Relaxed structures: GeSiO4

Hydrostatic pressure was applied to GeSiO4. The atoms and the lattice relaxed at each pressure.

GeSiO4 (Cmmm), at 2 GPa, relaxed in PBE (VASP):
{"group": "Cmmm", "cell": {"a": 6.105, "b": 6.178, "c": 2.797}, "sites": [["Ge", "2b", 0, 0.5, 0], ["O", "4h", 0.2032, 0.5, 0.5], ["O", "4i", 0, 0.1851, 0], ["Si", "2d", 0, 0, 0.5]]}

GeSiO4 (Cmmm), at 4 GPa, relaxed in PBE (VASP):
{"group": "Cmmm", "cell": {"a": 6.086, "b": 6.156, "c": 2.793}, "sites": [["Ge", "2b", 0, 0.5, 0], ["O", "4h", 0.2035, 0.5, 0.5], ["O", "4i", 0, 0.1855, 0], ["Si", "2d", 0, 0, 0.5]]}

GeSiO4 (Cmmm), at 6 GPa, relaxed in PBE (VASP):
{"group": "Cmmm", "cell": {"a": 6.068, "b": 6.136, "c": 2.789}, "sites": [["Ge", "2b", 0, 0.5, 0], ["O", "4h", 0.2037, 0.5, 0.5], ["O", "4i", 0, 0.1858, 0], ["Si", "2d", 0, 0, 0.5]]}

GeSiO4 (Cmmm), at 8 GPa, relaxed in PBE (VASP):
{"group": "Cmmm", "cell": {"a": 6.05, "b": 6.117, "c": 2.785}, "sites": [["Ge", "2b", 0, 0.5, 0], ["O", "4h", 0.204, 0.5, 0.5], ["O", "4i", 0, 0.1861, 0], ["Si", "2d", 0, 0, 0.5]]}
